In3Ga3NP4As (P1)

In3Ga3NP4As was modelled from In6NP4As (R3; itself made from InP by substitution) by replacing 50% of the In by Ga in an ordered pattern.

Method
Our DFT code relaxed the cell in r2SCAN, with our DFT code's soft PAW datasets, plane waves to 500 eV, Gaussian smearing of 0.02 eV. A copy was also relaxed with the hybrid HSE06 (our DFT code) and PBEsol (our DFT code).

Computing times, on virtual CPUs of a shared AMD EPYC server
Method | k-points | One run
r2SCAN (our DFT code) | 4×4×4 | 2.7 min on 1 CPU
r2SCAN (VASP) | 4×4×4 | not given
PBEsol (our DFT code) | 4×4×4 | 94 s on 1 CPU
r2SCAN+D3(BJ)-ATM (our DFT code) | 4×4×4 | 91 s on 1 CPU
SCAN+rVV10 (VASP) | 4×4×4 | not given
B3PW91 (VASP) | 2×2×2 | not given
HSE06 (our DFT code) | 3×3×3 | 97 s on 2 CPUs
One run is the wall time to compute the 12-atom cell from scratch, at fixed geometry with those k-points, plus any analysis of its bands, orbitals and charges, which differs between methods. Semilocal runs correct the energies, forces and stresses of HSE06 (our DFT code) for a coarse k-mesh, and a single run's time leaves them out.

The formation energy's elemental references include orthorhombic P. The HSE06 k-mesh is coarse, which can put its gap about 0.1 eV off.

Structure
The crystal is triclinic (P1). Its primitive cell in fractional coordinates:
a, b, c = 7.539, 7.571, 7.534 Å; α, β, γ = 53.03°, 53.49°, 53.51°
N 0.6303 0.6081 0.6444
P 0.4639 0.1101 0.8025
P 0.1166 0.8067 0.4707
P 0.3007 0.2917 0.263
P 0.7961 0.4613 0.1069
As 0.9383 0.9754 0.9617
Ga 0.8294 0.8339 0.8404
Ga 0.1614 0.1682 0.1573
Ga 0.6523 0.3766 0.9593
In 0.3695 0.9625 0.6522
In 0.5187 0.5054 0.5139
In 0.9727 0.65 0.3778

Stability
At 0 K, the machine-learned potential PET-OMAD-S finds no imaginary vibration at the zone centre. Its r2SCAN energy of mixing from In6NP4As and Ga6NP4As in the R3 structure is −13 meV/atom.

Properties
Band gap (eV): r2SCAN gives 0.67, HSE06 gives 1.06, PBEsol gives 0.28
Formation energy (eV/atom): r2SCAN gives −0.364, HSE06 gives −0.321, PBEsol gives −0.236
Volume per atom (Å³): r2SCAN gives 21.39, HSE06 gives 21.41, PBEsol gives 21.16
Harmonic-mean electron mass (m_e): r2SCAN gives 0.079, HSE06 gives 0.097

In r2SCAN the gap is direct. The hybrid B3PW91 in the program VASP disagrees on the band gap, giving 1.48 eV. The tight-binding model GFN1-xTB has no result, as it failed a test of convergence.